Relaxed structures: Fe2Co3Pt3

In Fe2Co3Pt3, one Fe atom in 8 was replaced by Al or Cu. All runs used one cell of 32 atoms, in which the atoms and the lattice relaxed.

Fe2Co3Pt3 (Pmmm), spin-polarized, relaxed in r2SCAN:
{"group": "Pmmm", "cell": {"a": 3.638, "b": 3.782, "c": 7.604}, "sites": [["Co", "1b", 0.5, 0, 0], ["Co", "1e", 0, 0.5, 0], ["Co", "1g", 0, 0.5, 0.5], ["Fe", "2q", 0, 0, 0.2404], ["Pt", "1d", 0.5, 0, 0.5], ["Pt", "2t", 0.5, 0.5, 0.2411]]}

Fe2Co3Pt3 (Pmmm), spin-polarized, relaxed in PBEsol:
{"group": "Pmmm", "cell": {"a": 3.664, "b": 3.719, "c": 7.371}, "sites": [["Co", "1b", 0.5, 0, 0], ["Co", "1e", 0, 0.5, 0], ["Co", "1g", 0, 0.5, 0.5], ["Fe", "2q", 0, 0, 0.2364], ["Pt", "1d", 0.5, 0, 0.5], ["Pt", "2t", 0.5, 0.5, 0.2407]]}

Al substituting for Fe in Fe2Co3Pt3 (Pmmm), 1 in 8, spin-polarized, relaxed in r2SCAN:
{"group": "Fmm2", "cell": {"a": 7.572, "b": 14.471, "c": 15.317}, "sites": [["Al", "4a", 0, 0, 0.8753], ["Co", "8b", 0.25, 0.25, 0.2512], ["Co", "8b", 0.25, 0.25, 0.4994], ["Co", "8c", 0, 0.1247, 0.4999], ["Co", "8c", 0, 0.1282, 0.0016], ["Co", "8d", 0.2418, 0, 0.2471], ["Co", "8d", 0.2486, 0, 0.0022], ["Fe", "4a", 0, 0, 0.1229], ["Fe", "4a", 0, 0, 0.3791], ["Fe", "4a", 0, 0, 0.6199], ["Fe", "8c", 0, 0.2498, 0.6193], ["Fe", "8c", 0, 0.2499, 0.3804], ["Pt", "8c", 0, 0.1233, 0.7494], ["Pt", "8c", 0, 0.1278, 0.2502], ["Pt", "16e", 0.2493, 0.1234, 0.8796], ["Pt", "16e", 0.2497, 0.1259, 0.6208]]}

Al substituting for Fe in Fe2Co3Pt3 (Pmmm), 1 in 8, spin-polarized, relaxed in PBEsol:
{"group": "Fmm2", "cell": {"a": 7.443, "b": 14.607, "c": 14.815}, "sites": [["Al", "4a", 0, 0, 0.8787], ["Co", "8b", 0.25, 0.25, 0.2506], ["Co", "8b", 0.25, 0.25, 0.4999], ["Co", "8c", 0, 0.1252, 0.5002], ["Co", "8c", 0, 0.1274, 0.0016], ["Co", "8d", 0.243, 0, 0.5019], ["Co", "8d", 0.2438, 0, 0.2472], ["Fe", "4a", 0, 0, 0.1196], ["Fe", "4a", 0, 0, 0.3813], ["Fe", "4a", 0, 0, 0.6178], ["Fe", "8c", 0, 0.2499, 0.3818], ["Fe", "8c", 0, 0.25, 0.6179], ["Pt", "8c", 0, 0.1245, 0.7494], ["Pt", "8c", 0, 0.1264, 0.25], ["Pt", "16e", 0.25, 0.1245, 0.3798], ["Pt", "16e", 0.25, 0.1256, 0.6205]]}

Cu substituting for Fe in Fe2Co3Pt3 (Pmmm), 1 in 8, spin-polarized, relaxed in r2SCAN:
{"group": "Fmm2", "cell": {"a": 7.441, "b": 14.684, "c": 15.316}, "sites": [["Co", "8b", 0.25, 0.25, 0.0001], ["Co", "8b", 0.25, 0.25, 0.2498], ["Co", "8c", 0, 0.1247, 0.9988], ["Co", "8c", 0, 0.1253, 0.5005], ["Co", "8d", 0.2479, 0, 0.249], ["Co", "8d", 0.2481, 0, 0.5002], ["Cu", "4a", 0, 0, 0.878], ["Fe", "4a", 0, 0, 0.1216], ["Fe", "4a", 0, 0, 0.3805], ["Fe", "4a", 0, 0, 0.6207], ["Fe", "8c", 0, 0.2467, 0.3812], ["Fe", "8c", 0, 0.2475, 0.6202], ["Pt", "8c", 0, 0.1256, 0.7487], ["Pt", "8c", 0, 0.1256, 0.2509], ["Pt", "16e", 0.2465, 0.1243, 0.12], ["Pt", "16e", 0.247, 0.124, 0.8802]]}

Cu substituting for Fe in Fe2Co3Pt3 (Pmmm), 1 in 8, spin-polarized, relaxed in PBEsol:
{"group": "Fmm2", "cell": {"a": 7.431, "b": 14.628, "c": 14.782}, "sites": [["Co", "8b", 0.25, 0.25, 0.2501], ["Co", "8b", 0.25, 0.25, 0.4997], ["Co", "8c", 0, 0.1246, 0.4997], ["Co", "8c", 0, 0.126, 0.9996], ["Co", "8d", 0.2454, 0, 0.4996], ["Co", "8d", 0.2487, 0, 0.7508], ["Cu", "4a", 0, 0, 0.1195], ["Fe", "4a", 0, 0, 0.3819], ["Fe", "4a", 0, 0, 0.619], ["Fe", "4a", 0, 0, 0.8811], ["Fe", "8c", 0, 0.2489, 0.6185], ["Fe", "8c", 0, 0.2496, 0.3815], ["Pt", "8c", 0, 0.1249, 0.7502], ["Pt", "8c", 0, 0.1257, 0.2503], ["Pt", "16e", 0.2497, 0.125, 0.8796], ["Pt", "16e", 0.2499, 0.1251, 0.62]]}
